Trigonal CdZnAsI from first principles

The starting structure is that of ZnTe (P6_3mc), with half of the Zn replaced by Cd and Te replaced by equal parts of As and I in one ordered arrangement.

Method
PBE+D3(BJ): plane-wave DFT (VASP), gave the structure
HSE06: hybrid DFT (VASP), at the PBE+D3(BJ) geometry
PET-MAD-S 1.6+D3(BJ): machine-learned potential, relaxed for itself

Computing times, on virtual CPUs of a shared server
Method | k-points | One run
PBE+D3(BJ) (VASP) | 8×8×4 | not given
r2SCAN+D3(BJ) (GPAW) | 8×8×4 | 2.2 min on 2 CPUs
HSE06 (VASP) | 4×4×2 | not given
PET-MAD-S 1.6+D3(BJ) | n/a | under 1 s on 1 CPU
One run is the wall time to compute the 4-atom cell from scratch, at fixed geometry with those k-points, plus any analysis of its bands, orbitals and charges, which differs between methods.

Spin-orbit coupling is left out of the properties listed below, though the crystal holds I. The formation energy's elemental references include the I2 molecule.

Structure
The crystal is trigonal (P3m1). Its primitive cell in POSCAR format:
CdZnAsI
1.0
4.2204 0 0
-2.1102 3.6549 0
0 0 7.5726
Zn As Cd I
1 1 1 1
Direct
0.3333 0.6667 0.9164
0.6667 0.3333 0.9102
0.6667 0.3333 0.5737
0.3333 0.6667 0.3497

Zn has 3 As at 2.44 Å; Cd has 1 As at 2.55 and 3 I at 2.97 Å.

Properties
Property | PBE+D3(BJ) | HSE06 | PET-MAD-S 1.6+D3(BJ)
Band gap (eV) | 0.21 | 0.99 | n/a
Formation energy (eV/atom) | −0.312 | n/a | −0.440
Volume per atom (Å³) | 29.20 | n/a | 28.84
Bulk modulus (GPa) | 31 | n/a | 34
Shear modulus (GPa) | 12 | n/a | 16
Highest TO phonon at Γ (cm⁻¹) | 248 | n/a | 256

The PBE+D3(BJ) gap is so narrow that the bands may be crossed or inverted.

Stability
At 0 K, PBE+D3(BJ) finds no imaginary vibration at the zone centre.